Relaxed structures: Cs2MgCl4

In Cs2MgCl4, a fraction x of the Cl atoms was replaced by I. Every composition used one cell of 7 atoms with 4 of these sites, and the atoms and the lattice relaxed.

Cs2MgCl4 (I4/mmm), relaxed in r2SCAN (our DFT code):
{"group": "I4/mmm", "cell": {"a": 5.102, "c": 16.965}, "sites": [["Cl", "4c", 0, 0.5, 0], ["Cl", "4e", 0, 0, 0.1474], ["Cs", "4e", 0, 0, 0.3555], ["Mg", "2a", 0, 0, 0]]}

Cs2MgCl4 (I4/mmm), relaxed in BLYP+D3(BJ) (our DFT code):
{"group": "I4/mmm", "cell": {"a": 5.078, "c": 16.911}, "sites": [["Cl", "4c", 0, 0.5, 0], ["Cl", "4e", 0, 0, 0.1486], ["Cs", "4e", 0, 0, 0.3537], ["Mg", "2a", 0, 0, 0]]}

Cs2MgCl4 (I4/mmm), relaxed in r2SCAN+D3(BJ) (GPAW):
{"group": "I4/mmm", "cell": {"a": 5.058, "c": 16.833}, "sites": [["Cl", "4c", 0, 0.5, 0], ["Cl", "4e", 0, 0, 0.1485], ["Cs", "4e", 0, 0, 0.3546], ["Mg", "2a", 0, 0, 0]]}

Cs2MgCl4 (I4/mmm), relaxed in PBEsol+D3(BJ) (SIESTA):
{"group": "I4/mmm", "cell": {"a": 4.981, "c": 16.468}, "sites": [["Cl", "4c", 0, 0.5, 0], ["Cl", "4e", 0, 0, 0.1514], ["Cs", "4e", 0, 0, 0.3553], ["Mg", "2a", 0, 0, 0]]}

Cs2MgICl3 (Immm), unstable to distortion according to a learned potential, relaxed in PBEsol (VASP):
{"group": "Immm", "cell": {"a": 5.078, "b": 5.683, "c": 16.979}, "sites": [["Cl", "2b", 0, 0.5, 0.5], ["Cl", "4i", 0, 0, 0.1471], ["Cs", "4i", 0, 0, 0.3474], ["I", "2d", 0, 0.5, 0], ["Mg", "2a", 0, 0, 0]]}

Cs2MgICl3 (Immm), unstable to distortion according to a learned potential, relaxed in HSE06 (VASP):
{"group": "Immm", "cell": {"a": 5.152, "b": 5.786, "c": 17.208}, "sites": [["Cl", "2b", 0, 0.5, 0.5], ["Cl", "4i", 0, 0, 0.1452], ["Cs", "4i", 0, 0, 0.3474], ["I", "2d", 0, 0.5, 0], ["Mg", "2a", 0, 0, 0]]}

Cs2MgICl3 (Immm), unstable to distortion according to a learned potential, relaxed in PBEsol+D3(BJ) (SIESTA):
{"group": "Immm", "cell": {"a": 4.989, "b": 5.565, "c": 16.828}, "sites": [["Cl", "2b", 0, 0.5, 0.5], ["Cl", "4i", 0, 0, 0.1497], ["Cs", "4i", 0, 0, 0.3464], ["I", "2d", 0, 0.5, 0], ["Mg", "2a", 0, 0, 0]]}

Cs2MgI2Cl2 (I4/mmm), relaxed in PBEsol (VASP):
{"group": "I4/mmm", "cell": {"a": 5.241, "c": 18.264}, "sites": [["Cl", "4c", 0, 0.5, 0], ["Cs", "4e", 0, 0, 0.3697], ["I", "4e", 0, 0, 0.1574], ["Mg", "2a", 0, 0, 0]]}

Cs2MgI2Cl2 (I4/mmm), relaxed in BLYP+D3(BJ) (our DFT code):
{"group": "I4/mmm", "cell": {"a": 5.278, "c": 18.259}, "sites": [["Cl", "4c", 0, 0.5, 0], ["Cs", "4e", 0, 0, 0.3681], ["I", "4e", 0, 0, 0.1587], ["Mg", "2a", 0, 0, 0]]}

Cs2MgI2Cl2 (I4/mmm), relaxed in r2SCAN+D3(BJ) (GPAW):
{"group": "I4/mmm", "cell": {"a": 5.272, "c": 18.339}, "sites": [["Cl", "4c", 0, 0.5, 0], ["Cs", "4e", 0, 0, 0.3691], ["I", "4e", 0, 0, 0.1581], ["Mg", "2a", 0, 0, 0]]}

Cs2MgI2Cl2 (I4/mmm), relaxed in HSE06 (VASP):
{"group": "I4/mmm", "cell": {"a": 5.33, "c": 18.711}, "sites": [["Cl", "4c", 0, 0.5, 0], ["Cs", "4e", 0, 0, 0.3697], ["I", "4e", 0, 0, 0.154], ["Mg", "2a", 0, 0, 0]]}

Cs2MgI2Cl2 (I4/mmm), relaxed in PBEsol+D3(BJ) (SIESTA):
{"group": "I4/mmm", "cell": {"a": 5.16, "c": 17.789}, "sites": [["Cl", "4c", 0, 0.5, 0], ["Cs", "4e", 0, 0, 0.3701], ["I", "4e", 0, 0, 0.1618], ["Mg", "2a", 0, 0, 0]]}

Cs2MgI3Cl (Immm), relaxed in HSE06 (VASP):
{"group": "Immm", "cell": {"a": 5.127, "b": 5.957, "c": 19.365}, "sites": [["Cl", "2b", 0, 0.5, 0.5], ["Cs", "4i", 0, 0, 0.3564], ["I", "2d", 0, 0.5, 0], ["I", "4i", 0, 0, 0.152], ["Mg", "2a", 0, 0, 0]]}

Cs2MgI3Cl (Immm), relaxed in PBEsol+D3(BJ) (SIESTA):
{"group": "Immm", "cell": {"a": 5.014, "b": 5.718, "c": 18.527}, "sites": [["Cl", "2b", 0, 0.5, 0.5], ["Cs", "4i", 0, 0, 0.357], ["I", "2d", 0, 0.5, 0], ["I", "4i", 0, 0, 0.1579], ["Mg", "2a", 0, 0, 0]]}

Cs2MgI4 (I4/mmm), relaxed in r2SCAN+D3(BJ) (GPAW):
{"group": "I4/mmm", "cell": {"a": 5.824, "c": 18.82}, "sites": [["Cs", "4e", 0, 0, 0.3587], ["I", "4c", 0, 0.5, 0], ["I", "4e", 0, 0, 0.1559], ["Mg", "2a", 0, 0, 0]]}

Cs2MgI4 (I4/mmm), relaxed in PBEsol+D3(BJ) (SIESTA):
{"group": "I4/mmm", "cell": {"a": 5.676, "c": 18.243}, "sites": [["Cs", "4e", 0, 0, 0.3596], ["I", "4c", 0, 0.5, 0], ["I", "4e", 0, 0, 0.159], ["Mg", "2a", 0, 0, 0]]}
